Relaxed structures: Ti2MoN3

In Ti2MoN3, every Mo atom was replaced by Nb or W. Each began in the structure of Ti2MoN3, and the atoms and the lattice relaxed within its symmetry.

Ti2MoN3 (I4/mmm), unstable to distortion according to a learned potential, relaxed in PBE (VASP):
{"group": "I4/mmm", "cell": {"a": 3.025, "c": 12.843}, "sites": [["Mo", "2a", 0, 0, 0], ["N", "2b", 0, 0, 0.5], ["N", "4e", 0, 0, 0.1698], ["Ti", "4e", 0, 0, 0.335]]}

Ti2NbN3 (I4/mmm), relaxed in PBEsol (Quantum ESPRESSO):
{"group": "I4/mmm", "cell": {"a": 3.023, "c": 12.779}, "sites": [["N", "2b", 0, 0, 0.5], ["N", "4e", 0, 0, 0.1696], ["Nb", "2a", 0, 0, 0], ["Ti", "4e", 0, 0, 0.3317]]}

Ti2NbN3 (I4/mmm), relaxed in PBE (VASP):
{"group": "I4/mmm", "cell": {"a": 3.066, "c": 12.947}, "sites": [["N", "2b", 0, 0, 0.5], ["N", "4e", 0, 0, 0.1702], ["Nb", "2a", 0, 0, 0], ["Ti", "4e", 0, 0, 0.3316]]}

Ti2NbN3 (I4/mmm), relaxed in LAK (VASP):
{"group": "I4/mmm", "cell": {"a": 3.074, "c": 12.999}, "sites": [["N", "2b", 0, 0, 0.5], ["N", "4e", 0, 0, 0.1701], ["Nb", "2a", 0, 0, 0], ["Ti", "4e", 0, 0, 0.3327]]}

Ti2WN3 (I4/mmm), unstable to distortion according to a learned potential, relaxed in PBE (VASP):
{"group": "I4/mmm", "cell": {"a": 3.031, "c": 12.832}, "sites": [["N", "2b", 0, 0, 0.5], ["N", "4e", 0, 0, 0.1684], ["Ti", "4e", 0, 0, 0.3325], ["W", "2a", 0, 0, 0]]}

Ti2WN3 (I4/mmm), unstable to distortion according to a learned potential, relaxed in LAK (VASP):
{"group": "I4/mmm", "cell": {"a": 3.046, "c": 12.928}, "sites": [["N", "2b", 0, 0, 0.5], ["N", "4e", 0, 0, 0.1694], ["Ti", "4e", 0, 0, 0.334], ["W", "2a", 0, 0, 0]]}
